Relaxed structures: Hg2Zn3S2Te3

Films of Hg2Zn3S2Te3 with (010) faces were cut to different thicknesses. Each has the bulk's composition, and bare surfaces. Indices refer to the conventional cell of the ordered crystal (Imm2). The in-plane lattice was held at the bulk's, and all atoms relaxed.

Hg2Zn3S2Te3 (Imm2), relaxed in PBEsol (VASP):
{"group": "Imm2", "cell": {"a": 4.198, "b": 4.238, "c": 29.975}, "sites": [["Hg", "2a", 0, 0, 0.5151], ["Hg", "2a", 0, 0, 0.8946], ["S", "2b", 0, 0.5, 0.5639], ["S", "2b", 0, 0.5, 0.7438], ["Te", "2b", 0, 0.5, 0.1535], ["Te", "2b", 0, 0.5, 0.3339], ["Te", "2b", 0, 0.5, 0.9543], ["Zn", "2a", 0, 0, 0.1027], ["Zn", "2a", 0, 0, 0.2833], ["Zn", "2a", 0, 0, 0.7049]]}

The (010) surface of Hg2Zn3S2Te3 (Imm2), 4.2 Å film, relaxed in r2SCAN (VASP):
20
Lattice="4.2288 0 0 0 30.2157 0 0 0 15.1189" pbc="T T F"
Te 0 28.803 5.734
Te 0 4.605 5.91
Te 0 10.854 5.867
Zn 2.114 5.809 6.761
S 0 17.027 6.766
Hg 2.114 30.195 6.84
Zn 0 8.668 7.212
Hg 2.114 11.941 7.286
S 0 22.899 7.33
Zn 2.114 17.834 7.459
Zn 0 2.726 7.66
S 2.114 7.791 7.789
Hg 0 27.048 7.832
Zn 2.114 23.776 7.907
Hg 0 15.087 8.279
S 2.114 1.919 8.353
Zn 0 20.917 8.358
Te 2.114 19.713 9.209
Te 2.114 25.962 9.252
Te 2.114 13.695 9.385

The (010) surface of Hg2Zn3S2Te3 (Imm2), 4.2 Å film, relaxed in PBEsol (VASP):
20
Lattice="4.198 0 0 0 29.9755 0 0 0 15.1189" pbc="T T F"
Te 0 10.655 5.797
Te 0 4.566 5.887
Te 0 28.603 5.944
S 0 16.988 6.652
Zn 2.099 5.765 6.759
Hg 2.099 0.029 7.023
Zn 0 8.547 7.249
Hg 2.099 11.805 7.151
S 0 22.678 7.241
Zn 2.099 17.76 7.404
Zn 0 2.772 7.715
S 2.099 7.691 7.878
Zn 2.099 23.534 7.87
Hg 0 26.793 7.968
Hg 0 15.016 8.096
Zn 0 20.753 8.36
S 2.099 2 8.467
Te 2.099 13.615 9.175
Te 2.099 19.554 9.231
Te 2.099 25.643 9.321

The (010) surface of Hg2Zn3S2Te3 (Imm2), 6.4 Å film, relaxed in r2SCAN (VASP):
30
Lattice="4.2288 0 0 0 30.2157 0 0 0 17.2379" pbc="T T F"
Te 0 28.931 6.108
Te 0 9.935 6.239
Te 0 4.62 6.276
S 0 16.994 6.422
S 0 22.666 6.606
Hg 2.114 0.256 6.931
Hg 2.114 11.548 6.924
Zn 2.114 17.919 6.885
Zn 2.114 5.863 7.028
Zn 2.114 23.632 6.982
S 2.114 2.124 8.619
Zn 0 3.367 8.619
S 2.114 7.511 8.619
Zn 0 8.776 8.619
Te 2.114 13.746 8.619
Hg 0 15.666 8.619
Te 2.114 19.873 8.619
Zn 0 21.489 8.619
Te 2.114 25.668 8.619
Hg 0 27.627 8.619
Zn 2.114 5.863 10.21
Hg 2.114 0.256 10.307
Hg 2.114 11.548 10.313
Zn 2.114 23.632 10.256
Zn 2.114 17.919 10.353
S 0 22.666 10.632
S 0 16.994 10.816
Te 0 4.62 10.962
Te 0 9.935 10.999
Te 0 28.931 11.13

The (010) surface of Hg2Zn3S2Te3 (Imm2), 6.4 Å film, relaxed in PBEsol (VASP):
30
Lattice="4.198 0 0 0 29.9755 0 0 0 17.2379" pbc="T T F"
Te 0 28.679 6.127
Te 0 9.878 6.248
Te 0 4.575 6.287
S 0 16.847 6.422
S 0 22.467 6.6
Hg 2.099 11.482 6.942
Zn 2.099 17.773 6.9
Hg 2.099 0.235 6.959
Zn 2.099 23.43 7.003
Zn 2.099 5.819 7.054
S 2.099 2.102 8.619
Zn 0 3.34 8.619
S 2.099 7.48 8.619
Zn 0 8.734 8.619
Te 2.099 13.664 8.619
Hg 0 15.559 8.619
Te 2.099 19.723 8.619
Zn 0 21.326 8.619
Te 2.099 25.465 8.619
Hg 0 27.39 8.619
Zn 2.099 5.819 10.184
Zn 2.099 23.43 10.235
Hg 2.099 0.235 10.279
Hg 2.099 11.482 10.296
Zn 2.099 17.773 10.338
S 0 22.467 10.638
S 0 16.847 10.816
Te 0 4.575 10.951
Te 0 9.878 10.989
Te 0 28.679 11.11

The (010) surface of Hg2Zn3S2Te3 (Imm2), 8.5 Å film, relaxed in r2SCAN (VASP):
40
Lattice="4.2288 0 0 0 30.2157 0 0 0 19.3568" pbc="T T F"
S 0 16.82 5.999
S 0 22.669 6.047
Te 0 29.467 5.957
Zn 2.114 17.718 6.515
Zn 2.114 23.566 6.523
Te 0 9.753 6.646
Te 0 4.794 6.857
Hg 2.114 0.453 7.318
Hg 2.114 11.377 7.397
Hg 0 27.339 7.659
Zn 2.114 5.909 7.806
Hg 0 15.261 7.943
Zn 0 21.344 7.94
Te 2.114 19.777 8.08
Te 2.114 25.561 8.199
Te 2.114 13.689 8.857
Zn 0 3.233 8.974
Zn 0 8.723 9.031
S 2.114 2.053 9.18
S 2.114 7.545 9.408
S 0 22.653 9.948
S 0 17.161 10.177
Zn 2.114 23.831 10.326
Zn 2.114 18.341 10.383
Te 0 28.797 10.5
Te 0 10.453 11.158
Te 0 4.669 11.277
Hg 2.114 0.153 11.414
Zn 2.114 6.236 11.417
Zn 0 21.017 11.55
Hg 2.114 12.231 11.697
Hg 0 15.561 12.038
Hg 0 26.485 11.959
Te 2.114 19.902 12.5
Te 2.114 24.861 12.711
Zn 0 2.611 12.842
Zn 0 8.458 12.833
S 2.114 7.561 13.309
S 2.114 1.712 13.358
Te 2.114 14.359 13.4

The (010) surface of Hg2Zn3S2Te3 (Imm2), 8.5 Å film, relaxed in PBEsol (VASP):
40
Lattice="4.198 0 0 0 29.9755 0 0 0 19.3568" pbc="T T F"
Te 0 29.194 5.968
S 0 16.635 6.072
S 0 22.449 6.058
Zn 2.099 23.358 6.538
Zn 2.099 17.548 6.572
Te 0 9.669 6.658
Te 0 4.769 6.844
Hg 2.099 0.432 7.284
Hg 2.099 11.281 7.402
Zn 2.099 5.885 7.807
Hg 0 27.164 7.791
Zn 0 21.179 7.975
Hg 0 15.215 8.116
Te 2.099 19.614 8.12
Te 2.099 25.356 8.192
Te 2.099 13.558 8.887
Zn 0 3.226 8.953
S 2.099 2.037 9.136
Zn 0 8.691 9.058
S 2.099 7.508 9.407
S 0 22.496 9.95
S 0 17.024 10.22
Zn 2.099 23.679 10.299
Zn 2.099 18.214 10.404
Te 0 28.546 10.47
Hg 2.099 0.227 11.24
Te 0 4.626 11.237
Te 0 10.368 11.165
Zn 2.099 6.191 11.381
Zn 0 20.873 11.55
Hg 2.099 12.176 11.566
Hg 0 26.269 11.955
Hg 0 15.419 12.073
Te 2.099 19.757 12.513
Te 2.099 24.657 12.698
Zn 0 2.56 12.785
Zn 0 8.37 12.818
S 2.099 1.647 13.285
S 2.099 7.462 13.299
Te 2.099 14.206 13.388
